Relaxed structures: AlP

Biaxial strain was applied to AlP in the (001) plane. Positive strain is tensile. The atoms and the rest of the lattice relaxed, so that the only stress is the imposed one.

AlP (F-43m), -1.5% biaxial strain in the (001) plane, relaxed in SCAN (VASP):
{"group": "I-4m2", "cell": {"a": 3.808, "c": 5.545}, "sites": [["Al", "2a", 0, 0, 0], ["P", "2c", 0, 0.5, 0.25]]}

AlP (F-43m), -3% biaxial strain in the (001) plane, relaxed in PBEsol (Quantum ESPRESSO):
{"group": "I-4m2", "cell": {"a": 3.75, "c": 5.63}, "sites": [["Al", "2a", 0, 0, 0], ["P", "2c", 0, 0.5, 0.25]]}

AlP (F-43m), -3% biaxial strain in the (001) plane, relaxed in PBE (ABINIT):
{"group": "I-4m2", "cell": {"a": 3.777, "c": 5.663}, "sites": [["Al", "2a", 0, 0, 0], ["P", "2c", 0, 0.5, 0.25]]}

AlP (F-43m), -3% biaxial strain in the (001) plane, relaxed in SCAN (VASP):
{"group": "I-4m2", "cell": {"a": 3.75, "c": 5.619}, "sites": [["Al", "2a", 0, 0, 0], ["P", "2c", 0, 0.5, 0.25]]}

AlP (F-43m), -4.5% biaxial strain in the (001) plane, relaxed in PBEsol (Quantum ESPRESSO):
{"group": "I-4m2", "cell": {"a": 3.692, "c": 5.708}, "sites": [["Al", "2a", 0, 0, 0], ["P", "2c", 0, 0.5, 0.25]]}

AlP (F-43m), -4.5% biaxial strain in the (001) plane, relaxed in PBE (ABINIT):
{"group": "I-4m2", "cell": {"a": 3.719, "c": 5.737}, "sites": [["Al", "2a", 0, 0, 0], ["P", "2c", 0, 0.5, 0.25]]}

AlP (F-43m), -4.5% biaxial strain in the (001) plane, relaxed in SCAN (VASP):
{"group": "I-4m2", "cell": {"a": 3.692, "c": 5.692}, "sites": [["Al", "2a", 0, 0, 0], ["P", "2c", 0, 0.5, 0.25]]}

AlP (F-43m), -4.5% biaxial strain in the (001) plane, other dimensions held, relaxed in PBEsol (Quantum ESPRESSO):
{"group": "I-4m2", "cell": {"a": 3.692, "c": 5.467}, "sites": [["Al", "2a", 0, 0, 0], ["P", "2c", 0, 0.5, 0.25]]}

AlP (F-43m), -4.5% biaxial strain in the (001) plane, other dimensions held, relaxed in PBE (ABINIT):
{"group": "I-4m2", "cell": {"a": 3.719, "c": 5.507}, "sites": [["Al", "2a", 0, 0, 0], ["P", "2c", 0, 0.5, 0.25]]}

AlP (F-43m), -4.5% biaxial strain in the (001) plane, other dimensions held, relaxed in SCAN (VASP):
{"group": "I-4m2", "cell": {"a": 3.692, "c": 5.468}, "sites": [["Al", "2a", 0, 0, 0], ["P", "2c", 0, 0.5, 0.25]]}
